Relaxed structures: Mg3ZnS4

Biaxial strain was applied to Mg3ZnS4 in the (010) plane. Positive strain is tensile. Indices refer to the conventional cell of the ordered crystal (C2/m). On the cubic axes of the simpler crystal in which Mg and Zn aren't told apart, (010) is of the type {110}. The atoms and the rest of the lattice relaxed, so that the only stress is the imposed one.

Mg3ZnS4 (C2/m), relaxed in r2SCAN (VASP):
{"group": "C2/m", "cell": {"a": 12.097, "b": 3.65, "c": 6.327, "beta": 99.92}, "sites": [["Mg", "2a", 0, 0, 0], ["Mg", "4i", 0.2496, 0, 0.7491], ["S", "4i", 0.1224, 0, 0.378], ["S", "4i", 0.1245, 0.5, 0.8727], ["Zn", "2d", 0, 0.5, 0.5]]}

Mg3ZnS4 (C2/m), -2.4% biaxial strain in the (010) plane, relaxed in r2SCAN (VASP):
{"group": "C2/m", "cell": {"a": 11.807, "b": 3.706, "c": 6.175, "beta": 99.93}, "sites": [["Mg", "2a", 0, 0, 0], ["Mg", "4i", 0.2497, 0.5, 0.2509], ["S", "4i", 0.123, 0, 0.3767], ["S", "4i", 0.1242, 0.5, 0.8707], ["Zn", "2d", 0, 0.5, 0.5]]}

Mg3ZnS4 (C2/m), -2.4% biaxial strain in the (010) plane, relaxed in PBEsol (VASP):
{"group": "C2/m", "cell": {"a": 11.759, "b": 3.693, "c": 6.148, "beta": 99.92}, "sites": [["Mg", "2a", 0, 0, 0], ["Mg", "4i", 0.249, 0.5, 0.2507], ["S", "4i", 0.1221, 0, 0.3778], ["S", "4i", 0.124, 0.5, 0.8694], ["Zn", "2d", 0, 0.5, 0.5]]}

Mg3ZnS4 (C2/m), -1.2% biaxial strain in the (010) plane, relaxed in r2SCAN (VASP):
{"group": "C2/m", "cell": {"a": 11.952, "b": 3.676, "c": 6.251, "beta": 99.93}, "sites": [["Mg", "2a", 0, 0, 0], ["Mg", "4i", 0.2499, 0, 0.749], ["S", "4i", 0.1227, 0, 0.3773], ["S", "4i", 0.1244, 0.5, 0.8716], ["Zn", "2d", 0, 0.5, 0.5]]}

Mg3ZnS4 (C2/m), -1.2% biaxial strain in the (010) plane, relaxed in PBEsol (VASP):
{"group": "C2/m", "cell": {"a": 11.903, "b": 3.663, "c": 6.224, "beta": 99.92}, "sites": [["Mg", "2a", 0, 0, 0], ["Mg", "4i", 0.2494, 0.5, 0.2507], ["S", "4i", 0.1218, 0, 0.3784], ["S", "4i", 0.1241, 0.5, 0.8703], ["Zn", "2d", 0, 0.5, 0.5]]}

Mg3ZnS4 (C2/m), +1.2% biaxial strain in the (010) plane, relaxed in r2SCAN (VASP):
{"group": "C2/m", "cell": {"a": 12.243, "b": 3.626, "c": 6.403, "beta": 99.93}, "sites": [["Mg", "2a", 0, 0, 0], ["Mg", "4i", 0.2493, 0, 0.7492], ["S", "4i", 0.1221, 0, 0.3789], ["S", "4i", 0.1247, 0.5, 0.8739], ["Zn", "2d", 0, 0.5, 0.5]]}

Mg3ZnS4 (C2/m), +1.2% biaxial strain in the (010) plane, relaxed in PBEsol (VASP):
{"group": "C2/m", "cell": {"a": 12.193, "b": 3.61, "c": 6.375, "beta": 99.92}, "sites": [["Mg", "2a", 0, 0, 0], ["Mg", "4i", 0.2499, 0, 0.7494], ["S", "4i", 0.1211, 0, 0.38], ["S", "4i", 0.1245, 0.5, 0.8727], ["Zn", "2d", 0, 0.5, 0.5]]}

Mg3ZnS4 (C2/m), +2.4% biaxial strain in the (010) plane, relaxed in r2SCAN (VASP):
{"group": "C2/m", "cell": {"a": 12.388, "b": 3.605, "c": 6.479, "beta": 99.93}, "sites": [["Mg", "2a", 0, 0, 0], ["Mg", "4i", 0.2489, 0, 0.7494], ["S", "4i", 0.1218, 0, 0.3802], ["S", "4i", 0.125, 0.5, 0.8756], ["Zn", "2d", 0, 0.5, 0.5]]}

Mg3ZnS4 (C2/m), +2.4% biaxial strain in the (010) plane, relaxed in PBEsol (VASP):
{"group": "C2/m", "cell": {"a": 12.337, "b": 3.587, "c": 6.45, "beta": 99.92}, "sites": [["Mg", "2a", 0, 0, 0], ["Mg", "4i", 0.2496, 0, 0.7495], ["S", "4i", 0.1208, 0, 0.3812], ["S", "4i", 0.1248, 0.5, 0.8744], ["Zn", "2d", 0, 0.5, 0.5]]}

Mg3ZnS4 (C2/m), +2.4% biaxial strain in the (010) plane, other dimensions held, relaxed in r2SCAN (VASP):
{"group": "C2/m", "cell": {"a": 12.388, "b": 3.65, "c": 6.479, "beta": 99.93}, "sites": [["Mg", "2a", 0, 0, 0], ["Mg", "4i", 0.2488, 0, 0.7492], ["S", "4i", 0.1218, 0, 0.3798], ["S", "4i", 0.1249, 0.5, 0.8749], ["Zn", "2d", 0, 0.5, 0.5]]}

Mg3ZnS4 (C2/m), +2.4% biaxial strain in the (010) plane, other dimensions held, relaxed in PBEsol (VASP):
{"group": "C2/m", "cell": {"a": 12.337, "b": 3.635, "c": 6.45, "beta": 99.92}, "sites": [["Mg", "2a", 0, 0, 0], ["Mg", "4i", 0.2495, 0, 0.7493], ["S", "4i", 0.1209, 0, 0.3808], ["S", "4i", 0.1246, 0.5, 0.8737], ["Zn", "2d", 0, 0.5, 0.5]]}
